Relaxed structures: HfO2

In HfO2, one O atom in 16 (3-fold site) was replaced by N or P. All runs used one cell of 24 atoms, in which the atoms and the lattice relaxed.

HfO2 (Pca21), relaxed in PBE:
{"group": "Pca2_1", "cell": {"a": 5.294, "b": 5.069, "c": 5.101}, "sites": [["Hf", "4a", 0.0326, 0.2663, 0.24], ["O", "4a", 0.1346, 0.0676, 0.8832], ["O", "4a", 0.2292, 0.5372, 0.4898]]}

N substituting for O (3-fold site) in HfO2 (Pca21), 1 in 16, spin-polarized, relaxed in PBE:
24
Lattice="-0.012 5.0921 5.1346 0.0326 -5.0711 5.1138 5.3137 -5.1049 0.0002" pbc="T T T"
O 4.642 -5.444 1.968
O 3.891 -2.761 2.519
O 1.236 -2.345 2.512
Hf 5.16 -6.446 3.785
Hf 2.492 -3.748 3.802
Hf 5.126 -1.359 3.8
Hf 2.465 1.342 3.83
O 3.386 -5.439 4.504
O 0.718 -4.706 4.469
O 0.716 0.339 4.541
O 3.378 -0.341 4.561
O 4.13 -7.81 5.047
O 4.096 -2.74 5.079
O 1.463 -2.346 5.077
O 1.411 2.735 5.083
Hf 2.875 -6.492 6.338
Hf 0.199 -3.683 6.348
Hf 2.834 -1.349 6.363
Hf 0.17 1.374 6.365
O 4.611 -5.438 7.069
N 1.953 -4.754 7.09
O 1.963 0.372 7.072
O 3.875 -2.751 7.625
O 1.243 -2.298 7.634

P substituting for O (3-fold site) in HfO2 (Pca21), 1 in 16, spin-polarized, relaxed in PBE:
24
Lattice="-0.0684 5.3023 5.2954 0.1651 -5.0297 5.0251 5.4651 -5.2882 -0.085" pbc="T T T"
Hf 2.938 -1.75 1.208
O 4.876 -5.55 1.798
O 1.347 -2.423 2.518
O 4.017 -2.91 2.59
Hf 5.398 -6.49 3.628
Hf 2.587 -3.827 3.937
Hf 5.208 -1.371 3.851
Hf 2.481 1.448 4.055
O 3.57 -5.601 4.265
O 0.764 -4.669 4.276
O 3.422 -0.295 4.59
O 0.693 0.5 4.575
O 4.331 -7.917 4.935
O 4.202 -2.725 5.142
O 1.468 -2.166 5.081
O 1.376 2.87 5.241
Hf 0.221 -3.405 6.365
Hf 2.922 -1.232 6.423
Hf 0.182 1.526 6.513
P 2.375 -4.547 6.745
O 4.85 -5.568 6.981
O 2.058 0.544 7.037
O 4.058 -2.648 7.703
O 1.345 -2.133 7.717
